Rb2CdSeSO6 (R3m)

Rb2CdSeSO6 was built from Rb2CdSe2O6 (R-3m) by replacing 50% of the Se by S in an ordered pattern.

VASP relaxed the cell in PBEsol, with PBE PAW potentials (O, S, Se, Rb_sv, Cd), a 520 eV cutoff, Gaussian smearing of 0.02 eV. That geometry also served for the hybrid PBE0 (VASP). A copy was also relaxed with the machine-learned potential SevenNet-0 and r2SCAN (VASP).

Computing times, on virtual CPUs of a shared server
Method | k-points | One run
PBEsol (VASP) | 5×5×5 | 1.7 min on 1 CPU
r2SCAN (VASP) | 5×5×5 | 3.7 min on 2 CPUs
PBE0 (VASP) | 3×3×3 | 5 min on 4 CPUs
SevenNet-0 | n/a | under 1 s on 1 CPU
One run is the wall time to compute the 11-atom cell from scratch, at fixed geometry with those k-points, plus any analysis of its bands, orbitals and charges, which differs between methods.

The formation energy's elemental references include the S8 molecule.

The crystal is trigonal, R3m (No. 160, hexagonal axes), with a = 5.656 Å, c = 19.592 Å. Its sites are O 9b (0.1886, 0.3771, 0.0751), 9b (0.0178, 0.5089, 0.2555); S 3a (0, 0, 0.3766); Se 3a (0, 0, 0.6267); Rb 3a (0, 0, 0.2030), 3a (0, 0, 0.8019); Cd 3a (0, 0, 0.0001). Cd has 6 O at 2.30 to 2.36 Å; Se has 3 O at 1.71 Å; S has 3 O at 1.55 Å.

Property | Method and value
Band gap (eV) | PBEsol gives 3.43, PBE0 gives 5.95, r2SCAN gives 4.01
Formation energy (eV/atom) | PBEsol gives −1.481, SevenNet-0 gives −1.428, r2SCAN gives −1.573
Volume per atom (Å³) | PBEsol gives 16.45, SevenNet-0 gives 17.29, r2SCAN gives 16.59
Mean static permittivity | PBEsol gives 8.4
Bulk modulus (GPa) | PBEsol gives 45, SevenNet-0 gives 35
Harmonic-mean electron mass (m_e) | PBEsol gives 0.637
Mean electronic permittivity | PBEsol gives 3.18
Shear modulus (GPa) | PBEsol gives 21, SevenNet-0 gives 13

In PBEsol the gap is indirect; the valence edge is mainly O p.

At 0 K, PBEsol finds no imaginary vibration at the zone centre.